Relaxed structures: CsKPdGe2

Biaxial strain was applied to CsKPdGe2 in the (10-10) plane. Positive strain is tensile. Indices refer to the conventional cell of the ordered crystal (P-6m2). The atoms and the rest of the lattice relaxed, so that the only stress is the imposed one.

CsKPdGe2 (P-6m2), relaxed in LDA (GPAW):
{"group": "P-6m2", "cell": {"a": 5.714, "c": 6.825}, "sites": [["Cs", "1e", "2/3", "1/3", 0], ["Ge", "2h", "1/3", "2/3", 0.3397], ["K", "1b", 0, 0, 0.5], ["Pd", "1c", "1/3", "2/3", 0]]}

CsKPdGe2 (P-6m2), relaxed in SOGGA (VASP):
{"group": "P-6m2", "cell": {"a": 5.849, "c": 6.873}, "sites": [["Cs", "1e", "2/3", "1/3", 0], ["Ge", "2h", "1/3", "2/3", 0.3402], ["K", "1b", 0, 0, 0.5], ["Pd", "1c", "1/3", "2/3", 0]]}

CsKPdGe2 (P-6m2), relaxed in B3LYP (our DFT code):
{"group": "P-6m2", "cell": {"a": 6.137, "c": 7.012}, "sites": [["Cs", "1e", "2/3", "1/3", 0], ["Ge", "2h", "1/3", "2/3", 0.3426], ["K", "1b", 0, 0, 0.5], ["Pd", "1c", "1/3", "2/3", 0]]}

CsKPdGe2 (P-6m2), -1% biaxial strain in the (10-10) plane, relaxed in HSE06 (our DFT code):
{"group": "Amm2", "cell": {"a": 6.865, "b": 5.959, "c": 10.497}, "sites": [["Cs", "2b", 0.5, 0, 0.9988], ["Ge", "4c", 0.1587, 0, 0.6664], ["K", "2a", 0, 0, 0.3345], ["Pd", "2b", 0.5, 0, 0.6673]]}

CsKPdGe2 (P-6m2), -1% biaxial strain in the (10-10) plane, relaxed in PBEsol (our DFT code):
{"group": "Amm2", "cell": {"a": 6.819, "b": 5.811, "c": 10.241}, "sites": [["Cs", "2b", 0.5, 0, 0.9986], ["Ge", "4c", 0.1601, 0, 0.6664], ["K", "2a", 0, 0, 0.3347], ["Pd", "2b", 0.5, 0, 0.6672]]}

CsKPdGe2 (P-6m2), -1% biaxial strain in the (10-10) plane, relaxed in r2SCAN (our DFT code):
{"group": "Amm2", "cell": {"a": 6.839, "b": 5.897, "c": 10.392}, "sites": [["Cs", "2b", 0.5, 0, 0.9986], ["Ge", "4c", 0.1591, 0, 0.6664], ["K", "2a", 0, 0, 0.3346], ["Pd", "2b", 0.5, 0, 0.6673]]}

CsKPdGe2 (P-6m2), -1% biaxial strain in the (10-10) plane, relaxed in SOGGA (VASP):
{"group": "Amm2", "cell": {"a": 6.804, "b": 5.79, "c": 10.208}, "sites": [["Cs", "2b", 0.5, 0, 0.9986], ["Ge", "4c", 0.1601, 0, 0.6663], ["K", "2a", 0, 0, 0.3348], ["Pd", "2b", 0.5, 0, 0.6674]]}

CsKPdGe2 (P-6m2), -1% biaxial strain in the (10-10) plane, relaxed in B3LYP (our DFT code):
{"group": "Amm2", "cell": {"a": 6.942, "b": 6.075, "c": 10.698}, "sites": [["Cs", "2b", 0.5, 0, 0.999], ["Ge", "4c", 0.158, 0, 0.6665], ["K", "2a", 0, 0, 0.3342], ["Pd", "2b", 0.5, 0, 0.6673]]}

CsKPdGe2 (P-6m2), +1% biaxial strain in the (10-10) plane, relaxed in HSE06 (our DFT code):
{"group": "Amm2", "cell": {"a": 7.003, "b": 6.079, "c": 10.356}, "sites": [["Cs", "2a", 0, 0, 0.9988], ["Ge", "4c", 0.3424, 0, 0.3331], ["K", "2b", 0.5, 0, 0.6679], ["Pd", "2a", 0, 0, 0.3338]]}

CsKPdGe2 (P-6m2), +1% biaxial strain in the (10-10) plane, relaxed in PBEsol (our DFT code):
{"group": "Amm2", "cell": {"a": 6.957, "b": 5.929, "c": 10.09}, "sites": [["Cs", "2b", 0.5, 0, 0.0014], ["Ge", "4c", 0.1593, 0, 0.6669], ["K", "2a", 0, 0, 0.3318], ["Pd", "2b", 0.5, 0, 0.6662]]}

CsKPdGe2 (P-6m2), +1% biaxial strain in the (10-10) plane, relaxed in r2SCAN (our DFT code):
{"group": "Amm2", "cell": {"a": 6.977, "b": 6.016, "c": 10.238}, "sites": [["Cs", "2a", 0, 0, 0.9986], ["Ge", "4c", 0.3419, 0, 0.333], ["K", "2b", 0.5, 0, 0.668], ["Pd", "2a", 0, 0, 0.334]]}

CsKPdGe2 (P-6m2), +1% biaxial strain in the (10-10) plane, relaxed in SOGGA (VASP):
{"group": "Amm2", "cell": {"a": 6.941, "b": 5.907, "c": 10.052}, "sites": [["Cs", "2b", 0.5, 0, 0.0014], ["Ge", "4c", 0.1594, 0, 0.667], ["K", "2a", 0, 0, 0.3318], ["Pd", "2b", 0.5, 0, 0.6661]]}

CsKPdGe2 (P-6m2), +1% biaxial strain in the (10-10) plane, relaxed in B3LYP (our DFT code):
{"group": "Amm2", "cell": {"a": 7.082, "b": 6.198, "c": 10.564}, "sites": [["Cs", "2b", 0.5, 0, 0.001], ["Ge", "4c", 0.1567, 0, 0.6668], ["K", "2a", 0, 0, 0.3324], ["Pd", "2b", 0.5, 0, 0.6662]]}

CsKPdGe2 (P-6m2), +2% biaxial strain in the (10-10) plane, relaxed in HSE06 (our DFT code):
{"group": "Amm2", "cell": {"a": 7.073, "b": 6.139, "c": 10.285}, "sites": [["Cs", "2a", 0, 0, 0.9976], ["Ge", "4c", 0.3431, 0, 0.3328], ["K", "2b", 0.5, 0, 0.6692], ["Pd", "2a", 0, 0, 0.3341]]}

CsKPdGe2 (P-6m2), +2% biaxial strain in the (10-10) plane, relaxed in PBEsol (our DFT code):
{"group": "Amm2", "cell": {"a": 7.026, "b": 5.987, "c": 10.012}, "sites": [["Cs", "2a", 0, 0, 0.9971], ["Ge", "4c", 0.3412, 0, 0.3328], ["K", "2b", 0.5, 0, 0.6699], ["Pd", "2a", 0, 0, 0.3341]]}

CsKPdGe2 (P-6m2), +2% biaxial strain in the (10-10) plane, relaxed in r2SCAN (our DFT code):
{"group": "Amm2", "cell": {"a": 7.046, "b": 6.075, "c": 10.16}, "sites": [["Cs", "2b", 0.5, 0, 0.003], ["Ge", "4c", 0.1576, 0, 0.6671], ["K", "2a", 0, 0, 0.3303], ["Pd", "2b", 0.5, 0, 0.6658]]}

CsKPdGe2 (P-6m2), +2% biaxial strain in the (10-10) plane, relaxed in LDA (GPAW):
{"group": "Amm2", "cell": {"a": 6.961, "b": 5.829, "c": 9.724}, "sites": [["Cs", "2a", 0, 0, 0.9962], ["Ge", "4c", 0.3406, 0, 0.3328], ["K", "2b", 0.5, 0, 0.6706], ["Pd", "2a", 0, 0, 0.3342]]}

CsKPdGe2 (P-6m2), +2% biaxial strain in the (10-10) plane, relaxed in SOGGA (VASP):
{"group": "Amm2", "cell": {"a": 7.01, "b": 5.966, "c": 9.974}, "sites": [["Cs", "2a", 0, 0, 0.997], ["Ge", "4c", 0.3411, 0, 0.3328], ["K", "2b", 0.5, 0, 0.67], ["Pd", "2a", 0, 0, 0.3342]]}

CsKPdGe2 (P-6m2), +2% biaxial strain in the (10-10) plane, relaxed in B3LYP (our DFT code):
{"group": "Amm2", "cell": {"a": 7.152, "b": 6.259, "c": 10.497}, "sites": [["Cs", "2b", 0.5, 0, 0.002], ["Ge", "4c", 0.156, 0, 0.667], ["K", "2a", 0, 0, 0.3314], ["Pd", "2b", 0.5, 0, 0.6658]]}

CsKPdGe2 (P-6m2), +2% biaxial strain in the (10-10) plane, other dimensions held, relaxed in HSE06 (our DFT code):
{"group": "Amm2", "cell": {"a": 7.073, "b": 6.139, "c": 10.425}, "sites": [["Cs", "2a", 0, 0, 0.9987], ["Ge", "4c", 0.343, 0, 0.3331], ["K", "2b", 0.5, 0, 0.668], ["Pd", "2a", 0, 0, 0.3338]]}

CsKPdGe2 (P-6m2), +2% biaxial strain in the (10-10) plane, other dimensions held, relaxed in PBEsol (our DFT code):
{"group": "Amm2", "cell": {"a": 7.026, "b": 5.987, "c": 10.167}, "sites": [["Cs", "2a", 0, 0, 0.9987], ["Ge", "4c", 0.3411, 0, 0.333], ["K", "2b", 0.5, 0, 0.6683], ["Pd", "2a", 0, 0, 0.3336]]}

CsKPdGe2 (P-6m2), +2% biaxial strain in the (10-10) plane, other dimensions held, relaxed in r2SCAN (our DFT code):
{"group": "Amm2", "cell": {"a": 7.046, "b": 6.075, "c": 10.316}, "sites": [["Cs", "2b", 0.5, 0, 0.0015], ["Ge", "4c", 0.1576, 0, 0.6669], ["K", "2a", 0, 0, 0.3318], ["Pd", "2b", 0.5, 0, 0.6662]]}

CsKPdGe2 (P-6m2), +2% biaxial strain in the (10-10) plane, other dimensions held, relaxed in SOGGA (VASP):
{"group": "Amm2", "cell": {"a": 7.01, "b": 5.966, "c": 10.131}, "sites": [["Cs", "2a", 0, 0, 0.9984], ["Ge", "4c", 0.341, 0, 0.3331], ["K", "2b", 0.5, 0, 0.6684], ["Pd", "2a", 0, 0, 0.3337]]}

CsKPdGe2 (P-6m2), +2% biaxial strain in the (10-10) plane, other dimensions held, relaxed in B3LYP (our DFT code):
{"group": "Amm2", "cell": {"a": 7.152, "b": 6.259, "c": 10.628}, "sites": [["Cs", "2b", 0.5, 0, 0.0011], ["Ge", "4c", 0.1561, 0, 0.6669], ["K", "2a", 0, 0, 0.3323], ["Pd", "2b", 0.5, 0, 0.6662]]}
